Relaxed structures: Hf7ZrC8

Hydrostatic pressure was applied to Hf7ZrC8. The atoms and the lattice relaxed at each pressure.

Hf7ZrC8 (C2/m), relaxed in PBE (GPAW):
{"group": "C2/m", "cell": {"a": 10.428, "b": 4.664, "c": 9.329, "beta": 116.56}, "sites": [["C", "2b", 0, 0.5, 0], ["C", "2d", 0, 0.5, 0.5], ["C", "4i", 0.0002, 0, 0.251], ["C", "4i", 0.2491, 0.5, 0.8745], ["C", "4i", 0.2499, 0, 0.6249], ["Hf", "2c", 0, 0, 0.5], ["Hf", "4i", 0.0003, 0.5, 0.2504], ["Hf", "4i", 0.2498, 0, 0.8748], ["Hf", "4i", 0.2498, 0.5, 0.6248], ["Zr", "2a", 0, 0, 0]]}

Hf7ZrC8 (C2/m), at 2.5 GPa, relaxed in PBE (GPAW):
{"group": "C2/m", "cell": {"a": 10.392, "b": 4.648, "c": 9.297, "beta": 116.56}, "sites": [["C", "2b", 0, 0.5, 0], ["C", "2d", 0, 0.5, 0.5], ["C", "4i", 0.0002, 0, 0.251], ["C", "4i", 0.2491, 0.5, 0.8745], ["C", "4i", 0.2499, 0, 0.6249], ["Hf", "2c", 0, 0, 0.5], ["Hf", "4i", 0.0004, 0.5, 0.2504], ["Hf", "4i", 0.2498, 0, 0.8748], ["Hf", "4i", 0.2498, 0.5, 0.6248], ["Zr", "2a", 0, 0, 0]]}

Hf7ZrC8 (C2/m), at 5 GPa, relaxed in PBE (GPAW):
{"group": "C2/m", "cell": {"a": 10.358, "b": 4.633, "c": 9.267, "beta": 116.56}, "sites": [["C", "2b", 0, 0.5, 0], ["C", "2d", 0, 0.5, 0.5], ["C", "4i", 0.0002, 0, 0.2509], ["C", "4i", 0.2491, 0.5, 0.8745], ["C", "4i", 0.2499, 0, 0.6249], ["Hf", "2c", 0, 0, 0.5], ["Hf", "4i", 0.0004, 0.5, 0.2504], ["Hf", "4i", 0.2498, 0, 0.8748], ["Hf", "4i", 0.2498, 0.5, 0.6248], ["Zr", "2a", 0, 0, 0]]}

Hf7ZrC8 (C2/m), at 10 GPa, relaxed in PBE (GPAW):
{"group": "C2/m", "cell": {"a": 10.294, "b": 4.604, "c": 9.209, "beta": 116.56}, "sites": [["C", "2b", 0, 0.5, 0], ["C", "2d", 0, 0.5, 0.5], ["C", "4i", 0.0002, 0, 0.2509], ["C", "4i", 0.2491, 0.5, 0.8746], ["C", "4i", 0.2499, 0, 0.6249], ["Hf", "2c", 0, 0, 0.5], ["Hf", "4i", 0.0004, 0.5, 0.2504], ["Hf", "4i", 0.2498, 0, 0.8748], ["Hf", "4i", 0.2498, 0.5, 0.6248], ["Zr", "2a", 0, 0, 0]]}
